Relaxed structures: Co3Pt4Ni2

The outermost plane of Pt on both faces of a (100) film of Co3Pt4Ni2 was replaced by Al, Cu or Pd. The film has 18 atoms in its cell. They relaxed, at the in-plane lattice that an earlier step gave it.

A (100) film of Co3Pt4Ni2, about 8 Å thick (on the ordered crystal's own axes), spin-polarized, relaxed in PBEsol:
18
Lattice="3.7248 0 0 0 7.8337 0 0 0 19.5729" pbc="T T F"
Pt 0 0.037 6.636
Co 0 2.718 6.749
Ni 0 5.385 6.655
Pt 1.862 4.075 7.7
Co 1.862 6.635 7.768
Pt 1.862 1.428 7.876
Co 0 2.742 9.141
Ni 0 0.239 9.201
Pt 0 5.378 9.162
Co 1.862 1.564 10.432
Ni 1.862 4.067 10.372
Pt 1.862 6.762 10.411
Pt 0 2.878 11.697
Co 0 5.505 11.805
Pt 0 0.231 11.873
Co 1.862 1.589 12.824
Pt 1.862 4.269 12.937
Ni 1.862 6.755 12.918

A (100) film of Co3Pt4Ni2, about 8 Å thick (on the ordered crystal's own axes), spin-polarized, relaxed in r2SCAN:
18
Lattice="3.7248 0 0 0 7.8337 0 0 0 19.5729" pbc="T T F"
Pt 0 0.015 6.551
Ni 0 5.336 6.593
Co 0 2.679 6.704
Pt 1.862 4.046 7.703
Co 1.862 6.611 7.671
Pt 1.862 1.384 7.849
Pt 0 5.383 9.12
Ni 0 0.193 9.156
Co 0 2.732 9.163
Co 1.862 1.574 10.41
Ni 1.862 4.113 10.417
Pt 1.862 6.757 10.453
Pt 0 2.923 11.724
Pt 0 0.26 11.87
Co 0 5.528 11.902
Co 1.862 1.628 12.869
Pt 1.862 4.291 13.022
Ni 1.862 6.804 12.98

A (100) film of Co3Pt4Ni2, about 8 Å thick (on the ordered crystal's own axes), with Al for the outermost Pt, spin-polarized, relaxed in PBEsol:
18
Lattice="3.7248 0 0 0 7.8337 0 0 0 19.3017" pbc="T T F"
Ni 0 5.487 6.529
Al 0 0.093 6.611
Co 0 2.795 6.622
Pt 1.862 4.097 7.518
Pt 1.862 1.387 7.66
Co 1.862 6.647 7.715
Co 0 2.728 9.027
Pt 0 5.368 9.012
Ni 0 0.227 9.087
Ni 1.862 4.079 10.215
Co 1.862 1.578 10.274
Pt 1.862 6.772 10.29
Pt 0 2.919 11.642
Co 0 5.493 11.587
Pt 0 0.209 11.783
Co 1.862 1.512 12.68
Al 1.862 4.213 12.691
Ni 1.862 6.653 12.773

A (100) film of Co3Pt4Ni2, about 8 Å thick (on the ordered crystal's own axes), with Al for the outermost Pt, spin-polarized, relaxed in r2SCAN:
18
Lattice="3.7248 0 0 0 7.8337 0 0 0 19.3017" pbc="T T F"
Co 0 2.734 6.544
Ni 0 5.467 6.489
Al 0 0.064 6.552
Pt 1.862 4.037 7.494
Pt 1.862 1.315 7.599
Co 1.862 6.595 7.666
Pt 0 5.37 8.982
Ni 0 0.211 9.102
Co 0 2.709 9.062
Co 1.862 1.598 10.24
Ni 1.862 4.095 10.199
Pt 1.862 6.77 10.319
Co 0 5.544 11.636
Pt 0 2.991 11.703
Pt 0 0.269 11.808
Al 1.862 4.242 12.75
Co 1.862 1.573 12.758
Ni 1.862 6.673 12.813

A (100) film of Co3Pt4Ni2, about 8 Å thick (on the ordered crystal's own axes), with Cu for the outermost Pt, spin-polarized, relaxed in PBEsol:
18
Lattice="3.7248 0 0 0 7.8337 0 0 0 19.3017" pbc="T T F"
Ni 0 5.421 6.544
Cu 0 0.05 6.599
Co 0 2.747 6.647
Pt 1.862 4.073 7.544
Pt 1.862 1.373 7.696
Co 1.862 6.66 7.681
Co 0 2.706 9.023
Pt 0 5.384 9.01
Ni 0 0.225 9.082
Ni 1.862 4.081 10.22
Co 1.862 1.6 10.278
Pt 1.862 6.756 10.292
Pt 0 2.934 11.605
Co 0 5.48 11.62
Pt 0 0.234 11.758
Co 1.862 1.559 12.655
Cu 1.862 4.257 12.703
Ni 1.862 6.719 12.758

A (100) film of Co3Pt4Ni2, about 8 Å thick (on the ordered crystal's own axes), with Cu for the outermost Pt, spin-polarized, relaxed in r2SCAN:
18
Lattice="3.7248 0 0 0 7.8337 0 0 0 19.3017" pbc="T T F"
Ni 0 5.455 6.471
Cu 0 0.072 6.552
Co 0 2.695 6.588
Pt 1.862 4.068 7.489
Co 1.862 6.655 7.629
Pt 1.862 1.357 7.695
Co 0 2.701 9.036
Pt 0 5.398 8.963
Ni 0 0.215 9.109
Ni 1.862 4.091 10.193
Co 1.862 1.605 10.266
Pt 1.862 6.742 10.339
Pt 0 2.949 11.607
Co 0 5.485 11.673
Pt 0 0.238 11.813
Co 1.862 1.611 12.714
Cu 1.862 4.235 12.75
Ni 1.862 6.685 12.831

A (100) film of Co3Pt4Ni2, about 8 Å thick (on the ordered crystal's own axes), with Pd for the outermost Pt, spin-polarized, relaxed in PBEsol:
18
Lattice="3.7248 0 0 0 7.8337 0 0 0 19.3017" pbc="T T F"
Pd 0 0.047 6.434
Ni 0 5.368 6.534
Co 0 2.74 6.63
Pt 1.862 4.072 7.573
Pt 1.862 1.413 7.739
Co 1.862 6.646 7.661
Ni 0 0.215 9.03
Co 0 2.721 9.009
Pt 0 5.38 9.022
Co 1.862 1.586 10.293
Ni 1.862 4.091 10.272
Pt 1.862 6.76 10.279
Pt 0 2.893 11.563
Co 0 5.494 11.641
Pt 0 0.234 11.729
Co 1.862 1.566 12.672
Ni 1.862 6.772 12.767
Pd 1.862 4.259 12.868

A (100) film of Co3Pt4Ni2, about 8 Å thick (on the ordered crystal's own axes), with Pd for the outermost Pt, spin-polarized, relaxed in r2SCAN:
18
Lattice="3.7248 0 0 0 7.8337 0 0 0 19.3017" pbc="T T F"
Pd 0 0.072 6.321
Ni 0 5.382 6.49
Co 0 2.73 6.59
Pt 1.862 4.084 7.568
Co 1.862 6.667 7.572
Pt 1.862 1.4 7.711
Ni 0 0.188 8.995
Co 0 2.715 9.038
Pt 0 5.385 9.001
Co 1.862 1.591 10.264
Ni 1.862 4.118 10.307
Pt 1.862 6.755 10.301
Pt 0 2.906 11.591
Pt 0 0.222 11.734
Co 0 5.473 11.729
Co 1.862 1.576 12.712
Ni 1.862 6.757 12.812
Pd 1.862 4.234 12.981
